Orthorhombic MgHg3Se2Te2 from first principles

MgHg3Se2Te2 was derived from CdHg3Se2Te2 (Cmm2; itself made from CdHg3Te4 by substitution) by replacing Cd by Mg.

We optimised the atoms and lattice with plane-wave PBEsol, keeping the symmetry. For comparison we relaxed it with the hybrid HSE06.

Computing times, on virtual CPUs of a shared AMD EPYC server
Method | k-points | One run
PBEsol | 4×4×4 | 44 s on 1 CPU
r2SCAN | 4×4×4 | 52 s on 1 CPU
HSE06 | 3×3×3 | 58 s on 2 CPUs
One run is the wall time to compute the 8-atom cell from scratch, at fixed geometry with those k-points, plus any analysis of its bands, orbitals and charges, which differs between methods. Semilocal runs correct the energies, forces and stresses of HSE06 for a coarse k-mesh, and a single run's time leaves them out.

Spin-orbit coupling is left out of the properties listed below, though the crystal holds Hg and Te. For the thermal conductivity, force constants were fitted to randomly displaced supercells, with k-meshes of their own, for the phonons' Boltzmann equation with three-phonon, four-phonon and isotope scattering. The crystal is perfect, ordered and at its 0 K volume, and conduction and scattering by electrons are left out. With PBEsol, half of about 90 measured crystals came within a fifth and nine in ten within a factor of 1.7, not counting the softest and most anharmonic, for which no value is given. Heat that tunnels between modes is added, by Wigner's formula. Where a gap was too narrow for Born charges, long-range dipole forces are left out, which in tests changed a value by up to about 10%. Where vibrations are sensitive to thermal motion, as here, PBEsol has typically come out a sixth too low. A random alloy can conduct several times less than an ordered one, and tens of times less if its masses differ widely. The HSE06 k-mesh is coarse, which can put its gap about 0.1 eV off.

The crystal is orthorhombic (Cmm2). Its primitive cell in fractional coordinates:
a, b, c = 6.289, 6.289, 6.275 Å; α, β, γ = 90°, 90°, 90.39°
Se 0.7463 0.2537 0.2449
Se 0.2537 0.7463 0.2449
Mg 0 0 0.0466
Te 0.2371 0.2371 0.7526
Te 0.7629 0.7629 0.7526
Hg 0 0.5 0.4843
Hg 0.5 0.5 0.9898
Hg 0.5 0 0.4843

Property | Method and value
Band gap (eV) | PBEsol gives 0.00, HSE06 gives 0.64
Formation energy (eV/atom) | PBEsol gives −0.366, HSE06 gives −0.512
Volume per atom (Å³) | PBEsol gives 31.02, HSE06 gives 31.63
Mean lattice thermal conductivity at 300 K (W/(m K)) | PBEsol gives 0.490

It has no band gap in PBEsol.

At 0 K, PBEsol finds a vibration that is very soft or unstable.